Relaxed structures: CSi7

Films of CSi7 with (11-20) faces were cut to different thicknesses. Each has the bulk's composition, and bare surfaces. The in-plane lattice was held at the bulk's, and all atoms relaxed.

The (11-20) surface of CSi7 (R3m), 3.7 Å film, relaxed in PBEsol (VASP):
16
Lattice="12.3086 0.0003 0 -1.0859 6.2381 0 0 0 14.828" pbc="T T F"
Si 10.739 1.103 6.123
Si 7.265 2.832 6.185
Si 0.826 5.365 6.176
Si 0.542 0.794 7.117
Si 9.37 2.654 7.274
C 4.04 4.047 7.319
Si 2.903 5.478 7.268
Si 6.4 1.122 7.409
Si 5.857 4.241 7.419
C 4.582 0.928 7.509
Si 3.446 2.359 7.56
Si 8.827 5.773 7.554
Si 0 3.913 7.711
Si 6.722 5.951 8.643
Si 1.369 2.246 8.652
Si 10.196 4.222 8.705

The (11-20) surface of CSi7 (R3m), 5.5 Å film, relaxed in PBEsol (VASP):
24
Lattice="12.3086 0.0003 0 -1.0859 6.2381 0 0 0 16.656" pbc="T T F"
Si 0.852 5.341 6.045
Si 10.689 0.703 6.096
Si 7.059 2.145 6.115
Si 0.613 0.844 6.903
Si 9.296 2.431 6.974
Si 6.006 4.053 7.015
Si 2.927 5.684 7.099
C 4.152 4.202 7.524
Si 10.073 0.126 8.328
C 4.472 0.907 8.328
Si 6.319 1.471 8.328
Si 1.165 2.591 8.328
Si 3.47 2.594 8.328
Si 10.104 4.198 8.328
Si 0.173 4.767 8.328
Si 6.745 5.841 8.328
C 4.152 4.202 9.132
Si 6.006 4.053 9.641
Si 2.927 5.684 9.557
Si 9.296 2.431 9.682
Si 0.613 0.844 9.753
Si 7.059 2.145 10.541
Si 10.689 0.703 10.56
Si 0.852 5.341 10.611

The (11-20) surface of CSi7 (R3m), 7.3 Å film, relaxed in PBEsol (VASP):
32
Lattice="12.3086 0.0003 0 -1.0859 6.2381 0 0 0 18.484" pbc="T T F"
Si 10.677 0.659 5.988
Si 0.959 5.389 6.026
Si 7.008 2.16 6.079
Si 0.623 0.844 6.795
Si 9.305 2.393 6.791
Si 5.874 4.045 6.957
C 4.077 4.144 7.236
Si 2.976 5.662 7.26
Si 0.109 4.474 8.057
Si 6.398 1.314 8.23
Si 10.086 4.051 8.245
Si 8.969 6.138 8.189
C 4.527 0.903 8.349
Si 1.243 2.417 8.389
Si 3.581 2.769 8.414
Si 6.673 5.662 8.37
Si 7.216 2.543 10.114
C 3.984 4.022 10.135
Si 0.7 5.536 10.095
Si 3.038 5.889 10.07
Si 10.629 0.932 10.239
Si 9.512 3.019 10.295
Si 5.855 4.433 10.254
Si 0.652 1.355 10.427
C 4.62 1.025 11.248
Si 3.519 2.543 11.224
Si 6.417 0.926 11.527
Si 0.08 3.963 11.689
Si 8.762 5.512 11.693
Si 6.465 5.279 12.405
Si 1.502 2.27 12.458
Si 10.134 3.778 12.496

The (11-20) surface of CSi7 (R3m), 9.1 Å film, relaxed in PBEsol (VASP):
40
Lattice="12.3086 0.0003 0 -1.0859 6.2381 0 0 0 20.312" pbc="T T F"
Si 10.7 0.611 5.978
Si 0.998 5.387 6.049
Si 6.956 2.081 6.11
Si 0.641 0.835 6.779
Si 9.282 2.304 6.774
Si 5.816 3.994 6.909
C 4.044 4.142 7.245
Si 2.971 5.659 7.342
Si 10.088 4.019 8.148
Si 0.135 4.492 8.11
Si 8.927 6.071 8.141
Si 6.391 1.283 8.279
Si 1.303 2.461 8.273
Si 6.641 5.614 8.295
C 4.521 0.893 8.542
Si 3.609 2.835 8.544
Si 10.634 0.861 10.156
Si 0.61 1.274 10.156
Si 7.201 2.42 10.156
Si 9.513 2.904 10.156
C 4.014 3.875 10.156
Si 5.884 4.33 10.156
Si 0.732 5.521 10.156
Si 3.075 6.021 10.156
C 4.521 0.893 11.77
Si 3.609 2.835 11.768
Si 6.391 1.283 12.033
Si 1.303 2.461 12.039
Si 6.641 5.614 12.017
Si 10.088 4.019 12.164
Si 0.135 4.492 12.202
Si 8.927 6.071 12.171
Si 2.971 5.659 12.97
C 4.044 4.142 13.067
Si 5.816 3.994 13.403
Si 0.641 0.835 13.533
Si 9.282 2.304 13.537
Si 6.956 2.081 14.202
Si 10.7 0.611 14.334
Si 0.998 5.387 14.263
